Crystal record: CsCdClBr2 (P21/m)

CsCdClBr2 was modelled from RbCdClBr2 (P21/m) by replacing Rb by Cs.

How was it computed?
Our DFT code relaxed the cell in r2SCAN, with our DFT code's soft PAW datasets, plane waves to 500 eV, Gaussian smearing of 0.02 eV. That geometry also served for the hybrid HSE06 (VASP). A copy was also relaxed with PBEsol (our DFT code).

Computing times, on virtual CPUs of a shared AMD EPYC server
Method | k-points | One run
r2SCAN (our DFT code) | 3×6×3 | 66 s on 1 CPU
PBEsol (our DFT code) | 3×6×3 | 32 s on 1 CPU
r2SCAN+D3(BJ)-ATM (our DFT code) | 3×6×3 | 35 s on 1 CPU
ωB97X (VASP) | 2×3×2 | not given
HSE06 (VASP) | 2×3×2 | not given
One run is the wall time to compute the 10-atom cell from scratch, at fixed geometry with those k-points, plus any analysis of its bands, orbitals and charges, which differs between methods.

The formation energy's elemental references include the Br2 molecule.

Where are the atoms?
The crystal is monoclinic, P21/m (No. 11), with a = 8.841 Å, b = 4.294 Å, c = 9.407 Å, β = 101.5°. Its sites are Cl 2e (0.220, 1/4, 0.596); Br 2e (0.863, 1/4, 0.089), 2e (0.455, 1/4, 0.158); Cs 2e (0.163, 3/4, 0.313); Cd 2e (0.323, 1/4, 0.864).

What does the calculation predict?
Property | r2SCAN | HSE06 | PBEsol
Band gap (eV) | 3.74 | 4.35 | 3.09
Formation energy (eV/atom) | −1.628 | n/a | −1.421
Volume per atom (Å³) | 35.00 | n/a | 33.58
Mean static permittivity | 7.8 | n/a | 8.3
Bulk modulus (GPa) | n/a | n/a | 18

In r2SCAN the gap is nearly direct; the valence edge is mainly Br p. ωB97X typically makes a semiconductor's gap 4.2 eV too wide. The hybrid ωB97X in the program VASP disagrees on the band gap, giving 8.91 eV. The machine-learned potential MACE-MPA-0 disagrees on the volume per atom, giving 38.07 Å³. TASK in the program GPAW has no result, as it didn't converge within the allowed steps.

What is known of its stability?
At 0 K, r2SCAN finds no imaginary vibration at the zone centre, though the machine-learned potential MACE-MPA-0 finds a vibration that is very soft or unstable.